Relaxed structures: Au4PbBi

In strained Au4PbBi, one Bi atom in 4 was replaced by In, Sn or Sb. All runs used one cell of 24 atoms, in which the atoms and the lattice normal to the strained plane relaxed.

Au4PbBi (I-4m2), under -0.8% of biaxial strain in the (001) plane, relaxed in PBE (VASP):
{"group": "I-4m2", "cell": {"a": 5.697, "c": 8.147}, "sites": [["Au", "8i", 0, 0.2499, 0.625], ["Bi", "2c", 0, 0.5, 0.25], ["Pb", "2a", 0, 0, 0]]}

In substituting for Bi in Au4PbBi (I-4m2), under -0.8% of biaxial strain in the (001) plane, 1 in 4, relaxed in PBE (VASP):
24
Lattice="-5.6971 -5.6971 0.0001 -5.6971 5.6971 -0.0021 -0.0014 -5.6955 -8.0916" pbc="T T T"
Pb -5.72 -5.677 -8.085
Pb -5.696 -0.007 -8.093
Au -6.995 -2.905 -7.276
Au -7.034 -8.683 -7.228
Au -4.192 -8.663 -6.969
Au -4.165 -2.925 -6.927
Bi -8.555 -5.703 -6.061
Bi -2.858 -5.703 -6.081
Au -5.779 -7.011 -5.218
Au -5.82 -1.342 -5.175
Au -5.835 -4.183 -4.918
Au -5.755 1.552 -4.874
Pb -2.831 -2.868 -4.061
Pb -8.556 -2.845 -4.055
Au -4.184 -5.783 -3.156
Au -4.155 -0.136 -3.194
Au -7.013 -0.057 -2.902
Au -6.994 -5.891 -2.849
Bi -5.706 -2.856 -2.028
In -5.703 2.844 -2.029
Au -8.608 1.536 -1.155
Au -3.045 1.556 -1.204
Au -8.628 -1.331 -0.895
Au -2.987 -1.302 -0.856

Sn substituting for Bi in Au4PbBi (I-4m2), under -0.8% of biaxial strain in the (001) plane, 1 in 4, relaxed in PBE (VASP):
24
Lattice="-5.6971 -5.6971 -0.0075 -5.6971 5.6971 0.014 0.0046 -5.7124 -8.1268" pbc="T T T"
Pb -5.71 -5.677 -8.108
Pb -5.703 -0.006 -8.077
Au -7.069 -8.417 -7.211
Au -7.049 -2.757 -7.21
Au -4.222 -8.62 -7.029
Au -4.206 -2.939 -6.98
Bi -8.554 -5.702 -6.07
Bi -2.859 -5.701 -6.076
Au -5.663 -7.133 -5.059
Au -5.889 -4.28 -5.055
Au -5.853 1.406 -5.082
Au -5.691 -1.446 -5.018
Pb -2.839 -2.847 -4.053
Pb -8.573 -2.856 -4.05
Au -4.222 -5.57 -3.134
Au -4.229 0.134 -3.096
Au -7.056 -5.841 -2.932
Au -7.066 -0.047 -2.921
Bi -5.713 -2.831 -2.02
Sn -5.708 2.876 -1.995
Au -8.776 -1.489 -1.077
Au -3.021 -1.464 -1.04
Au -2.81 1.385 -0.961
Au -8.535 1.376 -0.948

Sb substituting for Bi in Au4PbBi (I-4m2), under -0.8% of biaxial strain in the (001) plane, 1 in 4, relaxed in PBE (VASP):
{"group": "I-42m", "cell": {"a": 8.057, "c": 16.24}, "sites": [["Au", "8i", 0.1248, 0.1248, 0.6871], ["Au", "8i", 0.1253, 0.1253, 0.188], ["Au", "16j", 0.1251, 0.3749, 0.5626], ["Bi", "2b", 0, 0, 0.5], ["Bi", "4d", 0, 0.5, 0.25], ["Pb", "8i", 0.2459, 0.2459, 0.877], ["Sb", "2a", 0, 0, 0]]}
